Relaxed structures: GeSc2Se2Te2

Biaxial strain was applied to GeSc2Se2Te2 in the (001) plane. Positive strain is tensile. Indices refer to the conventional cell of the ordered crystal (I-4m2). The atoms and the rest of the lattice relaxed, so that the only stress is the imposed one.

GeSc2Se2Te2 (I-4m2), unstable to distortion according to a learned potential, relaxed in PBEsol (GPAW):
{"group": "I-4m2", "cell": {"a": 5.699, "c": 10.801}, "sites": [["Ge", "2a", 0, 0, 0], ["Sc", "2b", 0, 0, 0.5], ["Sc", "2d", 0, 0.5, 0.75], ["Se", "4e", 0, 0, 0.2546], ["Te", "4f", 0, 0.5, 0.0146]]}

GeSc2Se2Te2 (I-4m2), -2% biaxial strain in the (001) plane, relaxed in r2SCAN (VASP):
{"group": "I-4m2", "cell": {"a": 5.667, "c": 11.042}, "sites": [["Ge", "2a", 0, 0, 0], ["Sc", "2b", 0, 0, 0.5], ["Sc", "2d", 0, 0.5, 0.75], ["Se", "4e", 0, 0, 0.2553], ["Te", "4f", 0, 0.5, 0.0112]]}

GeSc2Se2Te2 (I-4m2), -2% biaxial strain in the (001) plane, relaxed in PBEsol (GPAW):
{"group": "I-4m2", "cell": {"a": 5.585, "c": 10.855}, "sites": [["Ge", "2a", 0, 0, 0], ["Sc", "2b", 0, 0, 0.5], ["Sc", "2d", 0, 0.5, 0.75], ["Se", "4e", 0, 0, 0.2542], ["Te", "4f", 0, 0.5, 0.015]]}

GeSc2Se2Te2 (I-4m2), -1% biaxial strain in the (001) plane, relaxed in r2SCAN (VASP):
{"group": "I-4m2", "cell": {"a": 5.725, "c": 11.009}, "sites": [["Ge", "2a", 0, 0, 0], ["Sc", "2b", 0, 0, 0.5], ["Sc", "2d", 0, 0.5, 0.75], ["Se", "4e", 0, 0, 0.2555], ["Te", "4f", 0, 0.5, 0.0112]]}

GeSc2Se2Te2 (I-4m2), -1% biaxial strain in the (001) plane, relaxed in PBEsol (GPAW):
{"group": "I-4m2", "cell": {"a": 5.642, "c": 10.828}, "sites": [["Ge", "2a", 0, 0, 0], ["Sc", "2b", 0, 0, 0.5], ["Sc", "2d", 0, 0.5, 0.75], ["Se", "4e", 0, 0, 0.2544], ["Te", "4f", 0, 0.5, 0.0148]]}

GeSc2Se2Te2 (I-4m2), +1% biaxial strain in the (001) plane, relaxed in r2SCAN (VASP):
{"group": "I-4m2", "cell": {"a": 5.841, "c": 10.944}, "sites": [["Ge", "2a", 0, 0, 0], ["Sc", "2b", 0, 0, 0.5], ["Sc", "2d", 0, 0.5, 0.75], ["Se", "4e", 0, 0, 0.2559], ["Te", "4f", 0, 0.5, 0.0113]]}

GeSc2Se2Te2 (I-4m2), +1% biaxial strain in the (001) plane, relaxed in PBEsol (GPAW):
{"group": "I-4m2", "cell": {"a": 5.756, "c": 10.773}, "sites": [["Ge", "2a", 0, 0, 0], ["Sc", "2b", 0, 0, 0.5], ["Sc", "2d", 0, 0.5, 0.75], ["Se", "4e", 0, 0, 0.2548], ["Te", "4f", 0, 0.5, 0.0146]]}

GeSc2Se2Te2 (I-4m2), +2% biaxial strain in the (001) plane, relaxed in r2SCAN (VASP):
{"group": "I-4m2", "cell": {"a": 5.899, "c": 10.913}, "sites": [["Ge", "2a", 0, 0, 0], ["Sc", "2b", 0, 0, 0.5], ["Sc", "2d", 0, 0.5, 0.75], ["Se", "4e", 0, 0, 0.2561], ["Te", "4f", 0, 0.5, 0.0114]]}

GeSc2Se2Te2 (I-4m2), +2% biaxial strain in the (001) plane, relaxed in PBEsol (GPAW):
{"group": "I-4m2", "cell": {"a": 5.813, "c": 10.745}, "sites": [["Ge", "2a", 0, 0, 0], ["Sc", "2b", 0, 0, 0.5], ["Sc", "2d", 0, 0.5, 0.75], ["Se", "4e", 0, 0, 0.255], ["Te", "4f", 0, 0.5, 0.0146]]}

GeSc2Se2Te2 (I-4m2), +2% biaxial strain in the (001) plane, other dimensions held, relaxed in r2SCAN (VASP):
{"group": "I-4m2", "cell": {"a": 5.899, "c": 10.977}, "sites": [["Ge", "2a", 0, 0, 0], ["Sc", "2b", 0, 0, 0.5], ["Sc", "2d", 0, 0.5, 0.75], ["Se", "4e", 0, 0, 0.2565], ["Te", "4f", 0, 0.5, 0.0103]]}

GeSc2Se2Te2 (I-4m2), +2% biaxial strain in the (001) plane, other dimensions held, relaxed in PBEsol (GPAW):
{"group": "I-4m2", "cell": {"a": 5.813, "c": 10.801}, "sites": [["Ge", "2a", 0, 0, 0], ["Sc", "2b", 0, 0, 0.5], ["Sc", "2d", 0, 0.5, 0.75], ["Se", "4e", 0, 0, 0.2553], ["Te", "4f", 0, 0.5, 0.0137]]}
